Crystal record: Fe6PtPd (Fm-3m)

The starting structure is that of Fe3Pd (Pm-3m), with 1/2 of the Pd replaced by Pt in one ordered arrangement.

How was it computed?
Structure relaxed by PBEsol in the program VASP. Relaxed separately: the machine-learned potential MACE-MPA-0 and mBEEF (VASP).

Computing times, on virtual CPUs of a shared Intel Xeon server
Method | k-points | One run
PBEsol (VASP) | 8×8×8 | not given
mBEEF (VASP) | 8×8×8 | not given
MS2 (GPAW) | 8×8×8 | 3.6 min on 8 CPUs
MACE-MPA-0 | n/a | under 1 s on 1 CPU
PBEsol+DMFT (w2dynamics) | 10×10×10 | not given
One run is the wall time to compute the 8-atom cell from scratch, at fixed geometry with those k-points, plus any analysis of its bands, orbitals and charges, which differs between methods. DMFT's k-points and times are for primitive cells, which can have fewer atoms, and one run covers its bands and all the iterations of its loop.

The orbital moments come from the runs for the magnetic anisotropy, which add spin-orbit coupling to each method's collinear density on a finer k-mesh than the one listed (in the first method, 11×11×11), with the spins along a cube axis. The element is Fe. Such a moment is a mean over its atoms, is positive along an atom's spin, and counts only what lies near the atom, in a way that differs between programs. In tests, PBEsol's were about right for Ni, but 25 to 40% below the measured ones for Fe and Co. mBEEF is a meta-GGA that was fitted to molecules, solids and adsorption together. Bulk Fe6PtPd was computed with parallel spins. At its relaxed geometry under PBEsol, the lower of two antiparallel starts ends about 45 meV per magnetic atom higher, and no other order was tried.

Where are the atoms?
The crystal is cubic, Fm-3m (No. 225), with a = 7.341 Å. Its sites are Fe 24d (0, 1/4, 1/4); Pd 4a (0, 0, 0); Pt 4b (0, 0, 1/2).

What is known of its stability?
At 0 K, PBEsol finds no imaginary vibration at the zone centre. In PBEsol it is unstable against its elements.

What does the calculation predict?
Property | PBEsol | MACE-MPA-0 | mBEEF
Formation energy (eV/atom) | 0.023 | −0.010 | −0.140
Spin moment per atom (μB) | 2.06 | n/a | 2.30
Volume per atom (Å³) | 12.36 | 13.03 | 12.82
Orbital moment of the most magnetic element (μB) | 0.072 | n/a | n/a

It has no band gap in PBEsol, and the states at the Fermi level are mainly Fe d. LDA in the program GPAW has no result, as it didn't converge within the allowed steps. The hybrid HSE06 in the program VASP has no result, as it failed a test of convergence. Dynamical mean-field theory (PBEsol+DMFT in w2dynamics; U = 6.6 eV and J = 0.82 eV on Fe d; U = 5.1 eV and J = 0.7 eV on Pd d) describes the paramagnet at 600 K. Such results depend on U and J. The paramagnet is a metal whose carriers scatter strongly off the large moments of Fe, so no mass enhancement is given. It has unscreened d moments of up to 2.0 μB.